Relaxed structures: Sr3CaAl8

In Sr3CaAl8, one Sr atom in 9 (next to 12 Al, 1 Ca and 3 Sr) was replaced by Zr, La or Eu. All runs used one cell of 36 atoms, in which the atoms and the lattice relaxed.

Sr3CaAl8 (Cm), relaxed in PBEsol:
{"group": "Cm", "cell": {"a": 9.95, "b": 5.747, "c": 9.981, "beta": 109.45}, "sites": [["Al", "2a", 0.0623, 0.5, 0.1859], ["Al", "2a", 0.0638, 0, 0.6917], ["Al", "2a", 0.3129, 0.5, 0.4385], ["Al", "2a", 0.313, 0, 0.9391], ["Al", "4b", 0.3117, 0.2505, 0.1859], ["Al", "4b", 0.3141, 0.2502, 0.6918], ["Ca", "2a", 0.126, 0.5, 0.8772], ["Sr", "2a", 0.0004, 0.5, 0.502], ["Sr", "2a", 0.126, 0, 0.3768], ["Sr", "2a", 0.4996, 0.5, 0.9999]]}

Zr substituting for Sr (next to 12 Al, 1 Ca and 3 Sr) in Sr3CaAl8 (Cm), 1 in 9, relaxed in PBEsol:
36
Lattice="-8.5505 4.9366 -0.0002 8.5449 4.9269 0.0001 2.85 -1.6455 -9.3222" pbc="T T T"
Al 0.025 -0.014 -8.776
Al 2.827 4.917 -8.73
Al -2.85 4.956 -8.73
Ca -2.85 1.645 -8.16
Ca 2.842 1.64 -8.159
Ca -0.004 6.583 -8.159
Al 1.451 -0.838 -6.473
Al 5.694 1.674 -6.454
Al 1.392 4.095 -6.454
Al -0.098 1.63 -6.399
Al -4.217 4.039 -6.383
Al -1.491 4.034 -6.386
Al 4.306 4.201 -6.386
Al 7.085 4.197 -6.399
Al 2.938 6.559 -6.383
Zr -2.856 1.649 -4.691
Sr 2.848 1.642 -4.68
Sr -0.004 6.576 -4.68
Al -5.573 3.217 -4.102
Al -0.133 3.211 -4.102
Al 5.697 3.437 -4.102
Sr 0.049 -0.029 -3.524
Sr 2.796 4.897 -3.512
Sr -2.848 4.993 -3.512
Al -4.226 2.44 -1.868
Al -1.466 2.441 -1.851
Al 5.698 4.976 -1.851
Al 1.399 2.466 -1.722
Al 4.29 2.482 -1.723
Al -5.689 4.919 -1.734
Al -0.01 4.908 -1.723
Al -1.442 7.42 -1.722
Al 1.44 7.394 -1.734
Sr -8.538 4.929 -0.005
Sr -2.861 4.928 -0.002
Sr 2.847 4.941 -0.002

Zr substituting for Sr (next to 12 Al, 1 Ca and 3 Sr) in Sr3CaAl8 (Cm), 1 in 9, relaxed in HSE06:
36
Lattice="-8.6302 4.9827 -0.0005 8.6239 4.9717 0.0003 2.8763 -1.6606 -9.4135" pbc="T T T"
Al 0.031 -0.018 -8.857
Al -2.875 5.013 -8.815
Al 2.845 4.955 -8.815
Ca -2.877 1.661 -8.239
Ca 2.869 1.655 -8.24
Ca -0.005 6.643 -8.24
Al 1.463 -0.845 -6.552
Al -0.113 1.645 -6.456
Al 5.746 1.687 -6.527
Al 1.406 4.135 -6.528
Al 7.143 4.247 -6.456
Al -4.251 4.068 -6.437
Al -1.513 4.061 -6.442
Al 4.351 4.252 -6.442
Al 2.976 6.619 -6.437
Zr -2.888 1.667 -4.726
Sr 2.875 1.658 -4.725
Sr -0.005 6.636 -4.726
Al -5.605 3.236 -4.143
Al -0.154 3.23 -4.143
Al 5.75 3.49 -4.142
Sr 0.056 -0.033 -3.563
Sr 2.815 4.937 -3.546
Sr -2.874 5.048 -3.547
Al -4.254 2.456 -1.902
Al -1.487 2.456 -1.881
Al 5.753 5.032 -1.881
Al 1.407 2.493 -1.735
Al 4.337 2.504 -1.735
Al -0.007 4.947 -1.735
Al -5.745 4.96 -1.75
Al -1.462 7.49 -1.735
Al 1.456 7.468 -1.749
Sr -8.614 4.973 -0.006
Sr -2.889 4.975 -0.003
Sr 2.871 4.986 -0.002

La substituting for Sr (next to 12 Al, 1 Ca and 3 Sr) in Sr3CaAl8 (Cm), 1 in 9, relaxed in PBEsol:
36
Lattice="-8.6094 4.9706 -0.0006 8.6084 4.9689 0.0003 2.8693 -1.6566 -9.3849" pbc="T T T"
Sr -0.007 3.306 -9.383
Sr 5.742 3.321 -9.383
Al 0.009 -0.005 -8.823
Al -2.872 4.981 -8.809
Al 2.859 4.966 -8.808
Ca -2.867 1.655 -8.249
Ca 2.863 1.655 -8.222
Ca -0.003 6.632 -8.222
Al 1.447 -0.836 -6.497
Al -0.021 1.648 -6.481
Al 5.736 1.673 -6.495
Al -4.289 4.127 -6.474
Al -1.452 4.126 -6.477
Al 1.418 4.136 -6.495
Al 4.309 4.164 -6.476
Al 7.17 4.163 -6.481
Al 2.89 6.62 -6.474
La -2.866 1.654 -4.722
Sr 2.869 1.656 -4.711
Sr 0 6.627 -4.711
Al -5.702 3.292 -4.122
Al -0.036 3.293 -4.118
Al 5.739 3.354 -4.118
Sr 0.024 -0.014 -3.536
Sr -2.872 5.001 -3.533
Sr 2.841 4.955 -3.532
Al -4.292 2.478 -1.788
Al -1.443 2.479 -1.779
Al 5.739 4.979 -1.779
Al 1.427 2.488 -1.736
Al 4.311 2.489 -1.738
Al -5.737 4.968 -1.743
Al -0.001 4.961 -1.738
Al -1.442 7.46 -1.737
Al 1.437 7.453 -1.743
Sr -8.604 4.967 0

La substituting for Sr (next to 12 Al, 1 Ca and 3 Sr) in Sr3CaAl8 (Cm), 1 in 9, relaxed in HSE06:
36
Lattice="-8.6958 5.0205 0.0005 8.6961 5.021 -0.0003 2.899 -1.6738 -9.4761" pbc="T T T"
Sr -5.789 3.342 -9.474
Sr -0.007 3.339 -9.473
Sr 5.801 3.357 -9.473
Al 0.012 -0.007 -8.91
Al -2.899 5.036 -8.895
Al 2.885 5.014 -8.895
Ca -2.894 1.671 -8.337
Ca 2.893 1.672 -8.302
Ca -0.001 6.7 -8.302
Al 1.464 -0.845 -6.563
Al 5.793 1.692 -6.562
Al 1.432 4.179 -6.561
Al -0.021 1.663 -6.545
Al -4.328 4.169 -6.533
Al -1.469 4.166 -6.537
Al 4.354 4.21 -6.538
Al 7.245 4.208 -6.545
Al 2.922 6.685 -6.533
La -2.893 1.67 -4.768
Sr 2.899 1.673 -4.755
Sr 0.001 6.695 -4.755
Al -5.749 3.319 -4.162
Al -0.044 3.322 -4.155
Al 5.797 3.398 -4.156
Sr 0.033 -0.019 -3.57
Sr 2.862 5.001 -3.564
Sr -2.899 5.062 -3.564
Al -4.328 2.499 -1.814
Al -1.462 2.503 -1.799
Al 4.359 2.516 -1.751
Al -5.795 5.02 -1.758
Al 0.001 5.008 -1.751
Al 5.798 5.036 -1.8
Al 1.451 7.529 -1.758
Al 1.438 2.514 -1.748
Al -1.458 7.539 -1.748

Eu substituting for Sr (next to 12 Al, 1 Ca and 3 Sr) in Sr3CaAl8 (Cm), 1 in 9, spin-polarized, relaxed in PBEsol:
36
Lattice="-8.5965 4.9632 0.0031 8.5982 4.9661 -0.0015 2.868 -1.6559 -9.3866" pbc="T T T"
Sr -5.723 3.304 -9.382
Sr 0.002 3.303 -9.383
Sr 5.738 3.313 -9.384
Al 0.008 -0.004 -8.819
Al -2.862 4.969 -8.808
Al 2.864 4.961 -8.809
Ca -2.864 1.653 -8.224
Ca 2.864 1.654 -8.228
Ca 0.001 6.622 -8.227
Al 1.443 -0.833 -6.497
Al -0.025 1.65 -6.479
Al 5.732 1.666 -6.494
Al -4.281 4.114 -6.472
Al -1.448 4.115 -6.473
Al 1.425 4.132 -6.493
Al 4.311 4.163 -6.475
Al 7.157 4.163 -6.48
Al 2.895 6.616 -6.473
Eu -2.86 1.651 -4.714
Sr 2.869 1.653 -4.713
Sr 0.004 6.618 -4.711
Al -5.696 3.289 -4.119
Al -0.032 3.29 -4.12
Al 5.733 3.349 -4.121
Sr 0.004 -0.002 -3.541
Sr -2.866 4.973 -3.537
Sr 2.859 4.962 -3.539
Al -4.287 2.475 -1.779
Al -1.441 2.476 -1.776
Al 5.734 4.976 -1.778
Al 1.427 2.484 -1.743
Al 4.305 2.487 -1.744
Al -5.728 4.957 -1.743
Al 0 4.957 -1.742
Al 1.441 7.448 -1.745
Al -1.436 7.451 -1.741

Eu substituting for Sr (next to 12 Al, 1 Ca and 3 Sr) in Sr3CaAl8 (Cm), 1 in 9, spin-polarized, relaxed in HSE06:
36
Lattice="-8.6901 5.0172 0.0062 8.6947 5.0252 -0.0031 2.9018 -1.6754 -9.4898" pbc="T T T"
Sr -5.783 3.339 -9.482
Sr 0.008 3.341 -9.484
Sr 5.805 3.348 -9.487
Al 0.007 -0.004 -8.913
Al -2.89 5.021 -8.906
Al 2.901 5.018 -8.91
Ca -2.894 1.671 -8.315
Ca 2.899 1.673 -8.322
Ca 0.005 6.695 -8.319
Al 1.455 -0.84 -6.567
Al -0.011 1.671 -6.556
Al 5.798 1.679 -6.567
Al -1.453 4.17 -6.552
Al 1.449 4.182 -6.564
Al 4.357 4.199 -6.555
Al 7.243 4.199 -6.559
Al 2.917 6.694 -6.552
Al -4.334 4.169 -6.549
Eu -2.89 1.669 -4.761
Sr 2.903 1.672 -4.764
Sr 0.008 6.692 -4.761
Al -5.774 3.334 -4.159
Al -0.013 3.337 -4.16
Al 5.798 3.368 -4.163
Sr -0.002 0.001 -3.578
Sr -2.896 5.021 -3.574
Sr 2.898 5.023 -3.577
Al -4.338 2.504 -1.778
Al -1.451 2.506 -1.777
Al 1.447 2.513 -1.762
Al 4.353 2.513 -1.765
Al -5.79 5.013 -1.76
Al 0.004 5.016 -1.761
Al 5.799 5.029 -1.78
Al -1.448 7.533 -1.759
Al 1.458 7.533 -1.763
